Computed properties of La4Fe3CoSn4N4 (I-42m)

This crystal was built from LaCoGeN (P4/nmm) by replacing Ge by Sn, then replacing 75% of the Co by Fe in an ordered pattern.

PBEsol: plane-wave DFT (VASP), gave the structure
HSE06: hybrid DFT (VASP), at the PBEsol geometry
MACE-MPA-0: machine-learned potential, relaxed for itself

Computing times, on virtual CPUs of a shared Intel Xeon server
Method | k-points | One run
PBEsol (VASP) | 6×6×6 | not given
HSE06 (VASP) | 3×3×3 | not given
MACE-MPA-0 | n/a | under 1 s on 1 CPU
PBEsol+DMFT (w2dynamics) | 6×6×6 | 13 min on 16 CPUs
One run is the wall time to compute the 16-atom cell from scratch, at fixed geometry with those k-points, plus any analysis of its bands, orbitals and charges, which differs between methods. DMFT's k-points and times are for primitive cells, which can have fewer atoms, and one run covers its bands and all the iterations of its loop.

The spins were started parallel, and another order may lie lower.

The crystal is tetragonal (I-42m). Its primitive cell in extended XYZ format, in Å:
16
Lattice="-3.8115 3.8115 0 -3.8115 -3.8115 0 3.8115 0 9.7958" pbc="T T T"
N 1.906 -0.024 5.972
N -1.906 0.024 5.972
N -3.787 -1.906 3.824
N -3.836 1.906 3.824
Fe 0 0 0
Fe -3.811 0 0
Fe -1.906 1.906 0
Co -1.906 -1.906 0
Sn 1.906 -0.029 8.138
Sn -1.906 0.029 8.138
Sn -3.783 -1.906 1.657
Sn -3.84 1.906 1.657
La -5.717 -0.01 3.62
La -1.906 0.01 3.62
La 0.01 1.906 6.176
La -0.01 -1.906 6.176

At 0 K, MACE-MPA-0 finds no imaginary vibration in a supercell of 64 atoms. Its PBEsol energy of mixing from LaCoSnN and LaFeSnN in the P4/nmm structure is +10 meV/atom.

Formation energy (eV/atom): PBEsol gives −0.597, MACE-MPA-0 gives −0.491
Spin moment per atom (μB): PBEsol gives 0.45, HSE06 gives 0.55
Volume per atom (Å³): PBEsol gives 17.79, MACE-MPA-0 gives 17.95
Bulk modulus (GPa): MACE-MPA-0 gives 88

It has no band gap in PBEsol, and the states at the Fermi level are mainly Fe d and Co d. Dynamical mean-field theory (PBEsol+DMFT in w2dynamics; U = 8.1 eV and J = 0.88 eV on Co d; U = 7.2 eV and J = 0.82 eV on Fe d; a static U of 6 eV on N p; no 4f states) describes the paramagnet at 600 K. Such results depend on U and J, and some true Mott insulators stay metals. The paramagnet is a bad metal, in which d electrons of Fe scatter too strongly to form quasiparticles, so it has no mass enhancement. It has unscreened d moments of up to 2.1 μB.